Computed properties of WMo2STe4Se (Cm)

WMo2STe4Se was derived from WMo2SSe5 (Cm; itself made from MoSe2 by substitution) by replacing 80% of the Se by Te in an ordered pattern.

Structure relaxed by r2SCAN+rVV10 in our DFT code. Also run on that structure: the hybrid HSE06 (VASP). Relaxed separately: rVV10 (our DFT code).

Computing times, on virtual CPUs of a shared AMD EPYC server
Method | k-points | One run
r2SCAN+rVV10 (our DFT code) | 7×4×7 | 2.9 min on 1 CPU
rVV10 (our DFT code) | 7×4×7 | 2 min on 1 CPU
HSE06 (VASP) | 4×2×4 | not given
DD-r2SCANH (VASP) | 4×2×4 | not given
One run is the wall time to compute the 9-atom cell from scratch, at fixed geometry with those k-points, plus any analysis of its bands, orbitals and charges, which differs between methods. One run of DD-r2SCANH (VASP) leaves out the run for its permittivity.

Spin-orbit coupling is left out of the properties listed below, though the crystal holds Te and W. The formation energy's elemental references include the S8 molecule.

Property | r2SCAN+rVV10 | HSE06 | rVV10
Band gap (eV) | 0.97 | 1.34 | 0.76
Formation energy (eV/atom) | −0.424 | n/a | −0.303
Volume per atom (Å³) | 24.06 | n/a | 24.75
Bulk modulus (GPa) | n/a | n/a | 40
Harmonic-mean hole mass (m_e) | 1.28 | n/a | 1.29
Shear modulus (GPa) | n/a | n/a | 24

In r2SCAN+rVV10 the gap is indirect; the valence edge is mainly Mo d and W d; the conduction edge is mainly Mo d and Te p. BEEF-vdW in the program VASP disagrees on the harmonic-mean hole mass, giving 1.70 m_e.

At 0 K, r2SCAN+rVV10 finds no imaginary vibration at the zone centre. Its r2SCAN+rVV10 energy of mixing from WMo2SSe5 and WMo2STe5 in the Cm structure is +8 meV/atom.

The crystal is monoclinic (Cm). Its primitive cell in extended XYZ format, in Å:
9
Lattice="0 3.4364 0 -1.9428 0 7.0819 8.8882 -1.7182 0.031" pbc="T T T"
S 2.999 1.718 5.664
Te 1.951 0 1.788
Te 0.103 0 5.231
Te 4.955 1.718 1.917
Te 5.897 0 5.227
Se 7.892 0 1.596
Mo 4.938 1.718 7.099
Mo -0.988 1.718 7.035
W 4.018 0 0.019